Trigonal Sr2HfZrO6 from first principles

Sr2HfZrO6 was derived from Pb2HfZrO6 (R3m; itself made from Pb2ZrTiO6 by substitution) by replacing Pb by Sr.

Structure relaxed by PBE in the program VASP. Also run on that structure: the hybrid HSE06@PBE (GPAW). Relaxed separately: the machine-learned potential SevenNet-0 and PBEsol (Quantum ESPRESSO).

Computing times, on virtual CPUs of a shared server
Method | k-points | One run
PBE (VASP) | 6×6×6 | not given
PBEsol (Quantum ESPRESSO) | 6×6×6 | 1.7 min on 4 CPUs
HSE06@PBE (GPAW) | 3×3×3 | not given
SevenNet-0 | n/a | under 1 s on 1 CPU
One run is the wall time to compute the 10-atom cell from scratch, at fixed geometry with those k-points, plus any analysis of its bands, orbitals and charges, which differs between methods.

A machine-learned potential finds that this structure, once disturbed, distorts and gains at least 36 meV per atom. Relaxed with PBE (Quantum ESPRESSO) in place of PBE (VASP), this cell has a mean distance from Sr to its 3 nearest neighbours of 2.71 Å in place of 2.75 Å, so its geometry is uncertain.

The crystal is trigonal (R3m). Its primitive cell in POSCAR format:
Sr2HfZrO6
1.0
2.9366 1.6954 4.8195
-2.9366 1.6954 4.8195
0 -3.3909 4.8195
O Zr Hf Sr
6 1 1 2
Direct
0.7544 0.2477 0.7544
0.2567 0.7457 0.2567
0.7544 0.7544 0.2477
0.2567 0.2567 0.7457
0.2477 0.7544 0.7544
0.7457 0.2567 0.2567
0.0087 0.0087 0.0087
0.5085 0.5085 0.5085
0.7677 0.7677 0.7677
0.2674 0.2674 0.2674

Hf has 6 O at 2.05 to 2.10 Å; Zr has 6 O at 2.06 to 2.12 Å.

At 0 K, PBE finds it unstable, with imaginary vibration at the zone centre (down to 160i cm⁻¹).

Band gap (eV): PBE gives 3.57, HSE06@PBE gives 5.40, PBEsol gives 3.65
Formation energy (eV/atom): PBE gives −3.326, SevenNet-0 gives −3.312, PBEsol gives −3.398
Volume per atom (Å³): PBE gives 14.40, SevenNet-0 gives 14.54, PBEsol gives 14.00
Harmonic-mean electron mass (m_e): PBE gives 0.641, PBEsol gives 0.640
Harmonic-mean hole mass (m_e): PBE gives 1.35, PBEsol gives 1.30

In PBE the gap is direct; the valence edge is mainly O p; the conduction edge is mainly Zr d and Hf d.